CrFe3Tl2Se4 (P-4m2)

This crystal was modelled from CrCo3Tl2Se4 (P-4m2; itself made from Co3NiTl2Se4 by substitution) by replacing Co by Fe.

VASP relaxed the cell in rev-vdW-DF2, with PBE PAW potentials (Cr_pv, Fe, Se, Tl_d), a 500 eV cutoff, Gaussian smearing of 0.1 eV.

Computing times, on virtual CPUs of a shared server
Method | k-points | One run
rev-vdW-DF2 (VASP) | 9×9×3 | 7.7 min on 16 CPUs
One run is the wall time to compute the 10-atom cell from scratch, at fixed geometry with those k-points, plus any analysis of its bands, orbitals and charges, which differs between methods.

The density of states is a broadened average over interpolated bands, and can be 20% or more from the value at the Fermi level itself. The spins were started parallel, and another order may lie lower.

Tetragonal, P-4m2 (No. 115), with a = 3.759 Å, c = 13.970 Å
Cr 1b (1/2, 1/2, 0)
Fe 1d (0, 0, 1/2), 1a (0, 0, 0), 1c (1/2, 1/2, 1/2)
Se 2g (1/2, 0, 0.1069), 2g (1/2, 0, 0.4049)
Tl 2g (0, 1/2, 0.2586)

Formation energy (eV/atom): rev-vdW-DF2 gives −0.193
Spin moment per atom (μB): rev-vdW-DF2 gives 0.30
Volume per atom (Å³): rev-vdW-DF2 gives 19.74
Density of states at E_F (states/eV per atom): rev-vdW-DF2 gives 0.70

It has no band gap in rev-vdW-DF2, and the states at the Fermi level are mainly Fe d and Cr d.